Relaxed structures: Ir2Co3

In Ir2Co3, one Ir atom in 10 was replaced by Fe, Ni or Pd. All runs used one cell of 25 atoms, in which the atoms and the lattice relaxed.

Ir2Co3 (I4/mmm), spin-polarized, relaxed in r2SCAN (doubtful):
{"group": "I4/mmm", "cell": {"a": 2.709, "c": 16.779}, "sites": [["Co", "2b", 0, 0, 0.5], ["Co", "4e", 0, 0, 0.0874], ["Ir", "4e", 0, 0, 0.3065]]}

Fe substituting for Ir in Ir2Co3 (I4/mmm), 1 in 10, spin-polarized, relaxed in PBEsol:
{"group": "I4", "cell": {"a": 5.849, "c": 17.333}, "sites": [["Co", "2a", 0, 0, 0.2994], ["Co", "2a", 0, 0, 0.7092], ["Co", "2a", 0, 0, 0.8913], ["Co", "8c", 0.0996, 0.2977, 0.2082], ["Co", "8c", 0.1002, 0.3006, 0.7998], ["Co", "8c", 0.1004, 0.2991, 0.391], ["Fe", "2a", 0, 0, 0.1051], ["Ir", "2a", 0, 0, 0.4949], ["Ir", "8c", 0.0995, 0.2983, 0.9949], ["Ir", "8c", 0.1049, 0.3029, 0.606]]}

Fe substituting for Ir in Ir2Co3 (I4/mmm), 1 in 10, spin-polarized, relaxed in r2SCAN (doubtful):
{"group": "I4", "cell": {"a": 6.105, "c": 16.463}, "sites": [["Co", "2a", 0, 0, 0.2997], ["Co", "2a", 0, 0, 0.7135], ["Co", "2a", 0, 0, 0.8869], ["Co", "8c", 0.101, 0.3009, 0.7995], ["Co", "8c", 0.101, 0.298, 0.212], ["Co", "8c", 0.1019, 0.3004, 0.3871], ["Fe", "2a", 0, 0, 0.1097], ["Ir", "2a", 0, 0, 0.4922], ["Ir", "8c", 0.0986, 0.3025, 0.6078], ["Ir", "8c", 0.0996, 0.2984, 0.9931]]}

Ni substituting for Ir in Ir2Co3 (I4/mmm), 1 in 10, spin-polarized, relaxed in PBEsol:
{"group": "I4", "cell": {"a": 5.84, "c": 17.357}, "sites": [["Co", "2a", 0, 0, 0.2993], ["Co", "2a", 0, 0, 0.7091], ["Co", "2a", 0, 0, 0.8915], ["Co", "8c", 0.0977, 0.3001, 0.3916], ["Co", "8c", 0.0982, 0.3004, 0.7996], ["Co", "8c", 0.0995, 0.2979, 0.2083], ["Ir", "2a", 0, 0, 0.4952], ["Ir", "8c", 0.0996, 0.2989, 0.9947], ["Ir", "8c", 0.1052, 0.302, 0.606], ["Ni", "2a", 0, 0, 0.1044]]}

Ni substituting for Ir in Ir2Co3 (I4/mmm), 1 in 10, spin-polarized, relaxed in r2SCAN (doubtful):
{"group": "I4", "cell": {"a": 6.024, "c": 16.785}, "sites": [["Co", "2a", 0, 0, 0.3032], ["Co", "2a", 0, 0, 0.7128], ["Co", "2a", 0, 0, 0.8878], ["Co", "8c", 0.0971, 0.2893, 0.2109], ["Co", "8c", 0.098, 0.302, 0.7986], ["Co", "8c", 0.1013, 0.3035, 0.3883], ["Ir", "2a", 0, 0, 0.4931], ["Ir", "8c", 0.0996, 0.2984, 0.9942], ["Ir", "8c", 0.1009, 0.3017, 0.6074], ["Ni", "2a", 0, 0, 0.1059]]}

Pd substituting for Ir in Ir2Co3 (I4/mmm), 1 in 10, spin-polarized, relaxed in PBEsol:
{"group": "I4", "cell": {"a": 5.885, "c": 17.335}, "sites": [["Co", "2a", 0, 0, 0.298], ["Co", "2a", 0, 0, 0.7091], ["Co", "2a", 0, 0, 0.8914], ["Co", "8c", 0.0972, 0.2997, 0.391], ["Co", "8c", 0.1001, 0.2988, 0.8002], ["Co", "8c", 0.1021, 0.3067, 0.2101], ["Ir", "2a", 0, 0, 0.4945], ["Ir", "8c", 0.0976, 0.2997, 0.6052], ["Ir", "8c", 0.0999, 0.3006, 0.9933], ["Pd", "2a", 0, 0, 0.1081]]}

Pd substituting for Ir in Ir2Co3 (I4/mmm), 1 in 10, spin-polarized, relaxed in r2SCAN (doubtful):
{"group": "I4", "cell": {"a": 6.078, "c": 16.718}, "sites": [["Co", "2a", 0, 0, 0.1129], ["Co", "2a", 0, 0, 0.2886], ["Co", "2a", 0, 0, 0.6968], ["Co", "8c", 0.0976, 0.2975, 0.7874], ["Co", "8c", 0.1003, 0.2996, 0.2008], ["Co", "8c", 0.1022, 0.3064, 0.6133], ["Ir", "2a", 0, 0, 0.8932], ["Ir", "8c", 0.0955, 0.2994, 0.0063], ["Ir", "8c", 0.0997, 0.3016, 0.3917], ["Pd", "2a", 0, 0, 0.5107]]}
